WMoP2Sb2 (Cm)

WMoP2Sb2 was built from WMoP2As2 (Cm; itself made from WP2 by substitution) by replacing As by Sb.

How was it computed?
VASP relaxed the cell in r2SCAN, with PBE PAW potentials (P, Mo_sv, Sb, W_sv), a 450 eV cutoff, Gaussian smearing of 0.1 eV. That geometry also served for LDA+SOC (GPAW). A copy was also relaxed with PBEsol (VASP) and the machine-learned potential MACE-MPA-0.

Computing times, on virtual CPUs of a shared Intel Xeon server
Method | k-points | One run
r2SCAN (VASP) | 11×11×7 | not given
r2SCAN (GPAW) | 11×11×7 | 9.3 min on 8 CPUs
PBEsol (VASP) | 11×11×7 | not given
LDA+SOC (GPAW) | 11×11×7 | 3.5 min on 8 CPUs
rSCAN (VASP) | 11×11×7 | not given
MACE-MPA-0 | n/a | under 1 s on 1 CPU
One run is the wall time to compute the 6-atom cell from scratch, at fixed geometry with those k-points, plus any analysis of its bands, orbitals and charges, which differs between methods.

The formation energy's elemental references include orthorhombic P. The density of states is a broadened average over interpolated bands, and can be 20% or more from the value at the Fermi level itself.

Where are the atoms?
The crystal is monoclinic (Cm). Its primitive cell in fractional coordinates:
a, b, c = 6.276, 6.276, 5.566 Å; α, β, γ = 88.7°, 88.7°, 29.91°
P 0.0602 0.0602 0.8693
P 0.7947 0.7947 0.7142
Sb 0.9361 0.9361 0.3696
Sb 0.2013 0.2013 0.2007
Mo 0.4026 0.4026 0.955
W 0.6051 0.6051 0.5572

What does the calculation predict?
Property | r2SCAN | PBEsol | LDA+SOC | MACE-MPA-0
Formation energy (eV/atom) | −0.066 | −0.136 | n/a | −0.064
Volume per atom (Å³) | 18.22 | 17.83 | n/a | 18.24
Bulk modulus (GPa) | n/a | n/a | n/a | 123
Density of states within 0.4 eV of E_F (states/eV per atom) | 0.41 | 0.44 | 0.46 | n/a

It has no band gap in r2SCAN, and the states at the Fermi level are mainly Mo d and W d.

What is known of its stability?
At 0 K, MACE-MPA-0 finds no imaginary vibration in a supercell of 48 atoms.